Relaxed structures: Ru3Ir

In Ru3Ir, every Ru atom was replaced by Co or Mo. Each began in the structure of Ru3Ir, and the atoms and the lattice relaxed within its symmetry.

Co3Ir (P3m1), spin-polarized, relaxed in PBEsol (VASP):
{"group": "P3m1", "cell": {"a": 2.584, "c": 24.084}, "sites": [["Co", "1b", "1/3", "2/3", 0.0413], ["Co", "1b", "1/3", "2/3", 0.547], ["Co", "1b", "1/3", "2/3", 0.7068], ["Co", "1b", "1/3", "2/3", 0.8663], ["Co", "1c", "2/3", "1/3", 0.1203], ["Co", "1c", "2/3", "1/3", 0.2942], ["Co", "1c", "2/3", "1/3", 0.4676], ["Co", "1c", "2/3", "1/3", 0.6272], ["Co", "1c", "2/3", "1/3", 0.7871], ["Ir", "1b", "1/3", "2/3", 0.2079], ["Ir", "1b", "1/3", "2/3", 0.3804], ["Ir", "1c", "2/3", "1/3", 0.9538]]}

Mo3Ir (P3m1), unstable to distortion according to a learned potential, relaxed in PBEsol (VASP):
{"group": "P3m1", "cell": {"a": 2.746, "c": 27.765}, "sites": [["Ir", "1b", "1/3", "2/3", 0.2097], ["Ir", "1b", "1/3", "2/3", 0.3688], ["Ir", "1c", "2/3", "1/3", 0.9631], ["Mo", "1b", "1/3", "2/3", 0.0429], ["Mo", "1b", "1/3", "2/3", 0.5356], ["Mo", "1b", "1/3", "2/3", 0.7096], ["Mo", "1b", "1/3", "2/3", 0.8832], ["Mo", "1c", "2/3", "1/3", 0.1295], ["Mo", "1c", "2/3", "1/3", 0.2893], ["Mo", "1c", "2/3", "1/3", 0.449], ["Mo", "1c", "2/3", "1/3", 0.6227], ["Mo", "1c", "2/3", "1/3", 0.7966]]}

Mo3Ir (P3m1), held on the lattice of Ru3Ir, relaxed in PBEsol (VASP):
{"group": "P3m1", "cell": {"a": 2.7, "c": 25.665}, "sites": [["Ir", "1b", "1/3", "2/3", 0.2098], ["Ir", "1b", "1/3", "2/3", 0.374], ["Ir", "1c", "2/3", "1/3", 0.9584], ["Mo", "1b", "1/3", "2/3", 0.0406], ["Mo", "1b", "1/3", "2/3", 0.5413], ["Mo", "1b", "1/3", "2/3", 0.708], ["Mo", "1b", "1/3", "2/3", 0.8761], ["Mo", "1c", "2/3", "1/3", 0.1275], ["Mo", "1c", "2/3", "1/3", 0.2919], ["Mo", "1c", "2/3", "1/3", 0.4566], ["Mo", "1c", "2/3", "1/3", 0.6246], ["Mo", "1c", "2/3", "1/3", 0.7913]]}
